Relaxed structures: Cu2AsCl

Hydrostatic pressure was applied to Cu2AsCl. The atoms and the lattice relaxed at each pressure.

Cu2AsCl (P-6m2), unstable to distortion according to a learned potential, relaxed in PBE+D3(BJ) (VASP):
{"group": "P-6m2", "cell": {"a": 4.078, "c": 16.324}, "sites": [["As", "1f", "2/3", "1/3", 0.5], ["As", "2g", 0, 0, 0.3015], ["Cl", "1c", "1/3", "2/3", 0], ["Cl", "2g", 0, 0, 0.1658], ["Cu", "1d", "1/3", "2/3", 0.5], ["Cu", "1e", "2/3", "1/3", 0], ["Cu", "2h", "1/3", "2/3", 0.3419], ["Cu", "2i", "2/3", "1/3", 0.3546]]}

Cu2AsCl (P-6m2), at 2 GPa, relaxed in PBE+D3(BJ) (VASP):
{"group": "P-6m2", "cell": {"a": 4.05, "c": 15.777}, "sites": [["As", "1f", "2/3", "1/3", 0.5], ["As", "2g", 0, 0, 0.2964], ["Cl", "1c", "1/3", "2/3", 0], ["Cl", "2g", 0, 0, 0.1567], ["Cu", "1d", "1/3", "2/3", 0.5], ["Cu", "1e", "2/3", "1/3", 0], ["Cu", "2h", "1/3", "2/3", 0.3378], ["Cu", "2i", "2/3", "1/3", 0.3502]]}

Cu2AsCl (P-6m2), at 4 GPa, relaxed in PBE+D3(BJ) (VASP):
{"group": "P-6m2", "cell": {"a": 4.026, "c": 15.433}, "sites": [["As", "1f", "2/3", "1/3", 0.5], ["As", "2g", 0, 0, 0.2936], ["Cl", "1c", "1/3", "2/3", 0], ["Cl", "2g", 0, 0, 0.1514], ["Cu", "1d", "1/3", "2/3", 0.5], ["Cu", "1e", "2/3", "1/3", 0], ["Cu", "2h", "1/3", "2/3", 0.3358], ["Cu", "2i", "2/3", "1/3", 0.3474]]}

Cu2AsCl (P-6m2), at 6 GPa, relaxed in PBE+D3(BJ) (VASP):
{"group": "P-6m2", "cell": {"a": 4.005, "c": 15.178}, "sites": [["As", "1f", "2/3", "1/3", 0.5], ["As", "2g", 0, 0, 0.2917], ["Cl", "1c", "1/3", "2/3", 0], ["Cl", "2g", 0, 0, 0.1477], ["Cu", "1d", "1/3", "2/3", 0.5], ["Cu", "1e", "2/3", "1/3", 0], ["Cu", "2h", "1/3", "2/3", 0.3344], ["Cu", "2i", "2/3", "1/3", 0.3455]]}

Cu2AsCl (P-6m2), at 8 GPa, relaxed in PBE+D3(BJ) (VASP):
{"group": "P-6m2", "cell": {"a": 3.987, "c": 14.961}, "sites": [["As", "1f", "2/3", "1/3", 0.5], ["As", "2g", 0, 0, 0.2902], ["Cl", "1c", "1/3", "2/3", 0], ["Cl", "2g", 0, 0, 0.1448], ["Cu", "1d", "1/3", "2/3", 0.5], ["Cu", "1e", "2/3", "1/3", 0], ["Cu", "2h", "1/3", "2/3", 0.3333], ["Cu", "2i", "2/3", "1/3", 0.3438]]}
